Relaxed structures: NaSnBr3

In NaSnBr3, every Br atom was replaced by Cl or I. Each began in the structure of NaSnBr3, and the atoms and the lattice relaxed within its symmetry.

NaSnBr3 (Cmc21), relaxed in LDA (VASP):
{"group": "Cmc2_1", "cell": {"a": 4.174, "b": 19.79, "c": 7.135}, "sites": [["Br", "4a", 0, 0.072, 0.6648], ["Br", "4a", 0, 0.2494, 0.338], ["Br", "4a", 0, 0.4192, 0.6664], ["Na", "4a", 0, 0.1561, 0.9996], ["Sn", "4a", 0, 0.3516, 0.9968]]}

NaSnCl3 (Cmc21), relaxed in rVV10 (our DFT code):
{"group": "Cmc2_1", "cell": {"a": 4.197, "b": 18.815, "c": 7.036}, "sites": [["Cl", "4a", 0, 0.072, 0.6661], ["Cl", "4a", 0, 0.2497, 0.3416], ["Cl", "4a", 0, 0.4172, 0.6622], ["Na", "4a", 0, 0.153, 0.9997], ["Sn", "4a", 0, 0.3554, 0.996]]}

NaSnCl3 (Cmc21), relaxed in LDA (VASP):
{"group": "Cmc2_1", "cell": {"a": 4.056, "b": 18.41, "c": 6.868}, "sites": [["Cl", "4a", 0, 0.0716, 0.6635], ["Cl", "4a", 0, 0.2492, 0.3406], ["Cl", "4a", 0, 0.4172, 0.6657], ["Na", "4a", 0, 0.1537, 0.9983], ["Sn", "4a", 0, 0.3536, 0.9975]]}

NaSnI3 (Cmc21), relaxed in rVV10 (our DFT code):
{"group": "Cmc2_1", "cell": {"a": 4.554, "b": 22.168, "c": 7.774}, "sites": [["I", "4a", 0, 0.074, 0.8335], ["I", "4a", 0, 0.2499, 0.1621], ["I", "4a", 0, 0.4207, 0.8354], ["Na", "4a", 0, 0.1581, 0.4975], ["Sn", "4a", 0, 0.3506, 0.506]]}

NaSnI3 (Cmc21), relaxed in LDA (VASP):
{"group": "Cmc2_1", "cell": {"a": 4.401, "b": 21.587, "c": 7.594}, "sites": [["I", "4a", 0, 0.0748, 0.6642], ["I", "4a", 0, 0.2496, 0.3351], ["I", "4a", 0, 0.4209, 0.6694], ["Na", "4a", 0, 0.1576, 0.0018], ["Sn", "4a", 0, 0.3483, 0.995]]}

NaSnCl3 (Cmc21), held on the lattice of NaSnBr3, relaxed in r2SCAN+rVV10 (our DFT code):
{"group": "Cmc2_1", "cell": {"a": 4.258, "b": 20.439, "c": 7.258}, "sites": [["Cl", "4a", 0, 0.0909, 0.6519], ["Cl", "4a", 0, 0.25, 0.3454], ["Cl", "4a", 0, 0.4007, 0.678], ["Na", "4a", 0, 0.1586, 0.9976], ["Sn", "4a", 0, 0.3431, 0.9927]]}

NaSnCl3 (Cmc21), held on the lattice of NaSnBr3, relaxed in rVV10 (our DFT code):
{"group": "Cmc2_1", "cell": {"a": 4.321, "b": 20.309, "c": 7.319}, "sites": [["Cl", "4a", 0, 0.0899, 0.6541], ["Cl", "4a", 0, 0.2515, 0.3448], ["Cl", "4a", 0, 0.4037, 0.6753], ["Na", "4a", 0, 0.1517, 0.9983], ["Sn", "4a", 0, 0.3426, 0.993]]}

NaSnCl3 (Cmc21), held on the lattice of NaSnBr3, relaxed in LDA (VASP):
{"group": "Cmc2_1", "cell": {"a": 4.174, "b": 19.79, "c": 7.135}, "sites": [["Cl", "4a", 0, 0.0903, 0.6535], ["Cl", "4a", 0, 0.251, 0.3426], ["Cl", "4a", 0, 0.4026, 0.6767], ["Na", "4a", 0, 0.1545, 0.9982], ["Sn", "4a", 0, 0.3412, 0.9944]]}
